Relaxed structures: SiO2

In SiO2, every Si atom was replaced by Ge or Sn. Each began in the structure of SiO2, and the atoms and the lattice relaxed within its symmetry.

SiO2 (P6222), unstable to distortion according to a learned potential, relaxed in PW91 (SIESTA):
{"group": "P6_222", "cell": {"a": 5.107, "c": 5.595}, "sites": [["O", "6j", 0.2044, 0.4088, 0.5], ["Si", "3c", 0, 0.5, "2/3"]]}

GeO2 (P6222), unstable to distortion according to a learned potential, relaxed in PBE (ABINIT):
{"group": "P6_222", "cell": {"a": 5.407, "c": 5.922}, "sites": [["Ge", "3c", 0, 0.5, "2/3"], ["O", "6j", 0.198, 0.3961, 0.5]]}

GeO2 (P6222), unstable to distortion according to a learned potential, relaxed in PW91 (SIESTA):
{"group": "P6_222", "cell": {"a": 5.405, "c": 6.013}, "sites": [["Ge", "3c", 0, 0.5, "2/3"], ["O", "6j", 0.1893, 0.3787, 0.5]]}

SnO2 (P6222), unstable to distortion according to a learned potential, relaxed in PW91 (SIESTA):
{"group": "P6_222", "cell": {"a": 6.0, "c": 6.708}, "sites": [["O", "6j", 0.1867, 0.3734, 0.5], ["Sn", "3c", 0, 0.5, "2/3"]]}
